Relaxed structures: Ti2AlBi

Superlattices of Ti2AlBi and Ti2AlSb were built with (100) interfaces. Each has n planes of Bi and then n of Sb, and n was varied. Indices refer to the conventional cell of the ordered crystal (Pmma). Each stands free: its atoms and lattice relaxed, so the two kinds of layer share one in-plane lattice. The two pure crystals are given unstrained, in the same structure.

Ti2AlBi (Pmma), relaxed in PBE (VASP):
{"group": "Pmma", "cell": {"a": 8.344, "b": 3.948, "c": 4.65}, "sites": [["Al", "2d", 0, 0.5, 0.5], ["Bi", "2a", 0, 0, 0], ["Ti", "2e", 0.25, 0, 0.4784], ["Ti", "2f", 0.25, 0.5, 0.9527]]}

Ti4Al2BiSb (Pmmm), 1 + 1 superlattice, relaxed in LDA (SIESTA):
{"group": "Pmmm", "cell": {"a": 3.891, "b": 4.393, "c": 8.179}, "sites": [["Al", "1b", 0.5, 0, 0], ["Al", "1d", 0.5, 0, 0.5], ["Bi", "1g", 0, 0.5, 0.5], ["Sb", "1e", 0, 0.5, 0], ["Ti", "2q", 0, 0, 0.2442], ["Ti", "2t", 0.5, 0.5, 0.242]]}

Ti4Al2BiSb (Pmm2), 2 + 2 superlattice, relaxed in LDA (SIESTA):
{"group": "Pmm2", "cell": {"a": 3.863, "b": 16.431, "c": 4.402}, "sites": [["Al", "2h", 0.5, 0.1225, 0.9485], ["Al", "2h", 0.5, 0.3727, 0.9501], ["Bi", "2g", 0, 0.3721, 0.4501], ["Sb", "2g", 0, 0.1222, 0.4486], ["Ti", "1a", 0, 0, 0.948], ["Ti", "1b", 0, 0.5, 0.9511], ["Ti", "1c", 0.5, 0, 0.4476], ["Ti", "1d", 0.5, 0.5, 0.4518], ["Ti", "2g", 0, 0.2443, 0.9488], ["Ti", "2h", 0.5, 0.2435, 0.4486]]}

Ti2AlSb (Pmmm), relaxed in LDA (SIESTA):
{"group": "Pmmm", "cell": {"a": 3.864, "b": 4.068, "c": 4.297}, "sites": [["Al", "1f", 0.5, 0.5, 0], ["Sb", "1g", 0, 0.5, 0.5], ["Ti", "1a", 0, 0, 0], ["Ti", "1d", 0.5, 0, 0.5]]}
